Relaxed structures: Nb3AlC2N2

In Nb3AlC2N2, every Nb atom was replaced by Ti or Zr. Each began in the structure of Nb3AlC2N2, and the atoms and the lattice relaxed within its symmetry.

Nb3AlC2N2 (P3m1), relaxed in SG4 (VASP):
{"group": "P3m1", "cell": {"a": 3.236, "c": 11.211}, "sites": [["Al", "1a", 0, 0, 0.7487], ["C", "1a", 0, 0, 0.4457], ["C", "1c", "2/3", "1/3", 0.1793], ["N", "1a", 0, 0, 0.9175], ["N", "1c", "2/3", "1/3", 0.7029], ["Nb", "1a", 0, 0, 0.2594], ["Nb", "1c", "2/3", "1/3", 0.0022], ["Nb", "1c", "2/3", "1/3", 0.5143]]}

Nb3AlC2N2 (P3m1), relaxed in AM05 (VASP):
{"group": "P3m1", "cell": {"a": 3.239, "c": 11.215}, "sites": [["Al", "1a", 0, 0, 0.7487], ["C", "1a", 0, 0, 0.4456], ["C", "1c", "2/3", "1/3", 0.1794], ["N", "1a", 0, 0, 0.9179], ["N", "1c", "2/3", "1/3", 0.7026], ["Nb", "1a", 0, 0, 0.2593], ["Nb", "1c", "2/3", "1/3", 0.0025], ["Nb", "1c", "2/3", "1/3", 0.5139]]}

Ti3AlC2N2 (P3m1), relaxed in SG4 (VASP):
{"group": "P3m1", "cell": {"a": 3.491, "c": 8.419}, "sites": [["Al", "1a", 0, 0, 0.7193], ["C", "1a", 0, 0, 0.4737], ["C", "1c", "2/3", "1/3", 0.2203], ["N", "1a", 0, 0, 0.9648], ["N", "1c", "2/3", "1/3", 0.7262], ["Ti", "1a", 0, 0, 0.2208], ["Ti", "1c", "2/3", "1/3", 0.4731], ["Ti", "1c", "2/3", "1/3", 0.9719]]}

Ti3AlC2N2 (P3m1), relaxed in AM05 (VASP):
{"group": "P3m1", "cell": {"a": 3.493, "c": 8.42}, "sites": [["Al", "1a", 0, 0, 0.7193], ["C", "1a", 0, 0, 0.4734], ["C", "1c", "2/3", "1/3", 0.2203], ["N", "1a", 0, 0, 0.965], ["N", "1c", "2/3", "1/3", 0.7263], ["Ti", "1a", 0, 0, 0.2208], ["Ti", "1c", "2/3", "1/3", 0.4729], ["Ti", "1c", "2/3", "1/3", 0.9722]]}

Ti3AlC2N2 (P3m1), relaxed in r2SCAN (our DFT code):
{"group": "P3m1", "cell": {"a": 3.508, "c": 8.479}, "sites": [["Al", "1a", 0, 0, 0.7192], ["C", "1a", 0, 0, 0.4751], ["C", "1c", "2/3", "1/3", 0.2197], ["N", "1a", 0, 0, 0.9637], ["N", "1c", "2/3", "1/3", 0.7267], ["Ti", "1a", 0, 0, 0.2212], ["Ti", "1c", "2/3", "1/3", 0.473], ["Ti", "1c", "2/3", "1/3", 0.9715]]}

Zr3AlC2N2 (P3m1), relaxed in SG4 (VASP):
{"group": "P3m1", "cell": {"a": 3.748, "c": 8.975}, "sites": [["Al", "1a", 0, 0, 0.7174], ["C", "1a", 0, 0, 0.4866], ["C", "1c", "2/3", "1/3", 0.2211], ["N", "1a", 0, 0, 0.9514], ["N", "1c", "2/3", "1/3", 0.7261], ["Zr", "1a", 0, 0, 0.2228], ["Zr", "1c", "2/3", "1/3", 0.4808], ["Zr", "1c", "2/3", "1/3", 0.9637]]}

Zr3AlC2N2 (P3m1), relaxed in AM05 (VASP):
{"group": "P3m1", "cell": {"a": 3.75, "c": 8.978}, "sites": [["Al", "1a", 0, 0, 0.7173], ["C", "1a", 0, 0, 0.4865], ["C", "1c", "2/3", "1/3", 0.2212], ["N", "1a", 0, 0, 0.9515], ["N", "1c", "2/3", "1/3", 0.7262], ["Zr", "1a", 0, 0, 0.2228], ["Zr", "1c", "2/3", "1/3", 0.4807], ["Zr", "1c", "2/3", "1/3", 0.9639]]}

Zr3AlC2N2 (P3m1), relaxed in r2SCAN (our DFT code):
{"group": "P3m1", "cell": {"a": 3.774, "c": 9.037}, "sites": [["Al", "1a", 0, 0, 0.7174], ["C", "1a", 0, 0, 0.4888], ["C", "1c", "2/3", "1/3", 0.2205], ["N", "1a", 0, 0, 0.9492], ["N", "1c", "2/3", "1/3", 0.7266], ["Zr", "1a", 0, 0, 0.2233], ["Zr", "1c", "2/3", "1/3", 0.4815], ["Zr", "1c", "2/3", "1/3", 0.9628]]}

Zr3AlC2N2 (P3m1), held on the lattice of Nb3AlC2N2, relaxed in PBEsol (our DFT code):
{"group": "P3m1", "cell": {"a": 3.244, "c": 11.23}, "sites": [["Al", "1a", 0, 0, 0.7516], ["C", "1a", 0, 0, 0.4451], ["C", "1c", "2/3", "1/3", 0.1748], ["N", "1a", 0, 0, 0.9184], ["N", "1c", "2/3", "1/3", 0.7152], ["Zr", "1a", 0, 0, 0.2543], ["Zr", "1c", "2/3", "1/3", 0.5199], ["Zr", "1c", "2/3", "1/3", 0.9907]]}

Zr3AlC2N2 (P3m1), held on the lattice of Nb3AlC2N2, relaxed in SG4 (VASP):
{"group": "P3m1", "cell": {"a": 3.236, "c": 11.211}, "sites": [["Al", "1a", 0, 0, 0.7513], ["C", "1a", 0, 0, 0.4452], ["C", "1c", "2/3", "1/3", 0.1746], ["N", "1a", 0, 0, 0.9179], ["N", "1c", "2/3", "1/3", 0.7158], ["Zr", "1a", 0, 0, 0.2546], ["Zr", "1c", "2/3", "1/3", 0.5203], ["Zr", "1c", "2/3", "1/3", 0.9905]]}

Zr3AlC2N2 (P3m1), held on the lattice of Nb3AlC2N2, relaxed in AM05 (VASP):
{"group": "P3m1", "cell": {"a": 3.239, "c": 11.215}, "sites": [["Al", "1a", 0, 0, 0.7514], ["C", "1a", 0, 0, 0.4451], ["C", "1c", "2/3", "1/3", 0.1748], ["N", "1a", 0, 0, 0.9183], ["N", "1c", "2/3", "1/3", 0.7152], ["Zr", "1a", 0, 0, 0.2544], ["Zr", "1c", "2/3", "1/3", 0.5199], ["Zr", "1c", "2/3", "1/3", 0.9908]]}

Zr3AlC2N2 (P3m1), held on the lattice of Nb3AlC2N2, relaxed in r2SCAN (our DFT code):
{"group": "P3m1", "cell": {"a": 3.264, "c": 11.265}, "sites": [["Al", "1a", 0, 0, 0.7526], ["C", "1a", 0, 0, 0.4456], ["C", "1c", "2/3", "1/3", 0.1746], ["N", "1a", 0, 0, 0.9183], ["N", "1c", "2/3", "1/3", 0.7158], ["Zr", "1a", 0, 0, 0.2535], ["Zr", "1c", "2/3", "1/3", 0.5194], ["Zr", "1c", "2/3", "1/3", 0.9902]]}
